Relaxed structures: Rb5AgO2S

In Rb5AgO2S, a fraction x of the Rb atoms was replaced by Tl. Every composition used one cell of 9 atoms with 5 of these sites, and the atoms and the lattice relaxed.

Rb5AgO2S (P4/mmm), relaxed in r2SCAN (VASP):
{"group": "P4/mmm", "cell": {"a": 5.504, "c": 9.448}, "sites": [["Ag", "1b", 0, 0, 0.5], ["O", "2g", 0, 0, 0.2875], ["Rb", "1a", 0, 0, 0], ["Rb", "4i", 0, 0.5, 0.2437], ["S", "1c", 0.5, 0.5, 0]]}

Rb5AgO2S (P4/mmm), relaxed in MS0 (VASP):
{"group": "P4/mmm", "cell": {"a": 5.538, "c": 9.448}, "sites": [["Ag", "1b", 0, 0, 0.5], ["O", "2g", 0, 0, 0.2885], ["Rb", "1a", 0, 0, 0], ["Rb", "4i", 0, 0.5, 0.2449], ["S", "1c", 0.5, 0.5, 0]]}

Rb3Tl2AgO2S (P-4m2), unstable to distortion according to a learned potential, relaxed in PBEsol (VASP):
{"group": "P-4m2", "cell": {"a": 5.308, "c": 9.39}, "sites": [["Ag", "1d", 0, 0, 0.5], ["O", "2e", 0, 0, 0.2875], ["Rb", "1a", 0, 0, 0], ["Rb", "2g", 0, 0.5, 0.7537], ["S", "1b", 0.5, 0.5, 0], ["Tl", "2g", 0, 0.5, 0.2383]]}

Rb3Tl2AgO2S (P-4m2), unstable to distortion according to a learned potential, relaxed in MS0 (VASP):
{"group": "P-4m2", "cell": {"a": 5.379, "c": 9.501}, "sites": [["Ag", "1d", 0, 0, 0.5], ["O", "2e", 0, 0, 0.2895], ["Rb", "1a", 0, 0, 0], ["Rb", "2g", 0, 0.5, 0.7542], ["S", "1b", 0.5, 0.5, 0], ["Tl", "2g", 0, 0.5, 0.2444]]}

Rb2Tl3AgO2S (Pmm2), unstable to distortion according to a learned potential, relaxed in PBEsol (VASP):
{"group": "Pmm2", "cell": {"a": 5.055, "b": 5.353, "c": 9.557}, "sites": [["Ag", "1a", 0, 0, 0.5007], ["O", "1a", 0, 0, 0.2915], ["O", "1a", 0, 0, 0.7098], ["Rb", "1a", 0, 0, 0.9981], ["Rb", "1b", 0, 0.5, 0.2468], ["S", "1d", 0.5, 0.5, 0.9924], ["Tl", "1b", 0, 0.5, 0.7641], ["Tl", "1c", 0.5, 0, 0.2347], ["Tl", "1c", 0.5, 0, 0.7619]]}

Rb2Tl3AgO2S (Pmm2), unstable to distortion according to a learned potential, relaxed in MS0 (VASP):
{"group": "Pmm2", "cell": {"a": 5.122, "b": 5.452, "c": 9.654}, "sites": [["Ag", "1a", 0, 0, 0.5018], ["O", "1a", 0, 0, 0.2941], ["O", "1a", 0, 0, 0.7093], ["Rb", "1a", 0, 0, 0.998], ["Rb", "1b", 0, 0.5, 0.2462], ["S", "1d", 0.5, 0.5, 0.9916], ["Tl", "1b", 0, 0.5, 0.7614], ["Tl", "1c", 0.5, 0, 0.2425], ["Tl", "1c", 0.5, 0, 0.755]]}

RbTl4AgO2S (P4/mmm), unstable to distortion according to a learned potential, relaxed in PBEsol (VASP):
{"group": "P4/mmm", "cell": {"a": 5.026, "c": 9.872}, "sites": [["Ag", "1b", 0, 0, 0.5], ["O", "2g", 0, 0, 0.2971], ["Rb", "1a", 0, 0, 0], ["S", "1c", 0.5, 0.5, 0], ["Tl", "4i", 0, 0.5, 0.2343]]}

RbTl4AgO2S (P4/mmm), unstable to distortion according to a learned potential, relaxed in MS0 (VASP):
{"group": "P4/mmm", "cell": {"a": 5.134, "c": 9.886}, "sites": [["Ag", "1b", 0, 0, 0.5], ["O", "2g", 0, 0, 0.297], ["Rb", "1a", 0, 0, 0], ["S", "1c", 0.5, 0.5, 0], ["Tl", "4i", 0, 0.5, 0.24]]}

Tl5AgO2S (P4/mmm), unstable to distortion according to a learned potential, relaxed in PBEsol (VASP):
{"group": "P4/mmm", "cell": {"a": 4.929, "c": 9.988}, "sites": [["Ag", "1b", 0, 0, 0.5], ["O", "2g", 0, 0, 0.2995], ["S", "1c", 0.5, 0.5, 0], ["Tl", "1a", 0, 0, 0], ["Tl", "4i", 0, 0.5, 0.2229]]}

Tl5AgO2S (P4/mmm), unstable to distortion according to a learned potential, relaxed in MS0 (VASP):
{"group": "P4/mmm", "cell": {"a": 5.052, "c": 9.907}, "sites": [["Ag", "1b", 0, 0, 0.5], ["O", "2g", 0, 0, 0.2973], ["S", "1c", 0.5, 0.5, 0], ["Tl", "1a", 0, 0, 0], ["Tl", "4i", 0, 0.5, 0.227]]}
